Relaxed structures: InAlNSb

One point defect at a time was put into InAlNSb: N vacancy; Al-on-Sb antisite; F interstitial. The perfect cell has 28 atoms. Its lattice was held, and the atoms relaxed.

A neutral N vacancy in InAlNSb (R3m), 28-atom cell, relaxed in LDA (VASP):
{"group": "R3", "cell": {"a": 10.149, "c": 19.632}, "sites": [["Al", "3a", 0, 0, 0.6486], ["Al", "9b", 0.0564, 0.8137, 0.2618], ["Al", "9b", 0.1434, 0.4287, 0.5934], ["In", "3a", 0, 0, 0.0511], ["In", "9b", 0.0526, 0.7959, 0.7132], ["In", "9b", 0.1429, 0.4313, 0.0534], ["N", "9b", 0.0397, 0.8142, 0.3553], ["N", "9b", 0.1429, 0.4419, 0.6874], ["Sb", "3a", 0, 0, 0.1934], ["Sb", "9b", 0.0528, 0.8063, 0.8585], ["Sb", "9b", 0.1686, 0.4654, 0.1991]]}

A neutral Al-on-Sb antisite in InAlNSb (R3m), 28-atom cell, relaxed in LDA (VASP):
28
Lattice="-1.918 -5.5368 6.5441 -5.754 -1.1074 -6.5441 3.836 -4.4294 -6.5441" pbc="T T T"
N -2.023 -7.77 -8.849
N -3.901 -4.406 -8.795
N -0.02 -4.449 -8.803
Al -2.452 -8.081 -7.045
Al -0.028 -4.544 -6.952
Al -3.885 -4.367 -6.958
Sb -2.027 -5.738 -5.77
Sb 2.19 -5.312 -5.746
Sb -3.64 -2.14 -5.646
Al -4.448 -9.172 -5.45
In -1.917 -5.501 -2.965
In -0.023 -8.893 -2.919
In -3.826 -8.836 -2.89
In -5.688 -5.537 -2.919
In 1.917 -5.459 -2.944
In -0.027 -2.214 -2.866
In -3.932 -2.228 -2.81
N -0.003 -6.607 -2.444
N -3.762 -6.62 -2.275
N -1.946 -3.304 -2.296
Al 0.185 -6.554 -0.628
Al -7.322 -6.445 -0.614
Al -3.633 -6.51 -0.435
Al -1.974 -3.245 -0.447
Sb -1.705 -7.805 0.846
Sb -0.056 -4.439 0.837
Sb -4.034 -4.251 0.803
N -1.914 -5.556 4.138

A neutral F interstitial in InAlNSb (R3m), 28-atom cell, relaxed in LDA (VASP):
{"group": "R3", "cell": {"a": 10.149, "c": 19.632}, "sites": [["Al", "3a", 0, 0, 0.5983], ["Al", "9b", 0.0582, 0.8093, 0.2668], ["Al", "9b", 0.1609, 0.4563, 0.6009], ["F", "3a", 0, 0, 0.9561], ["In", "3a", 0, 0, 0.0691], ["In", "9b", 0.0534, 0.8136, 0.7194], ["In", "9b", 0.1424, 0.4294, 0.0565], ["N", "3a", 0, 0, 0.6925], ["N", "9b", 0.0467, 0.8061, 0.3605], ["N", "9b", 0.1394, 0.4285, 0.6949], ["Sb", "3a", 0, 0, 0.2084], ["Sb", "9b", 0.046, 0.7956, 0.8598], ["Sb", "9b", 0.1274, 0.4314, 0.2007]]}
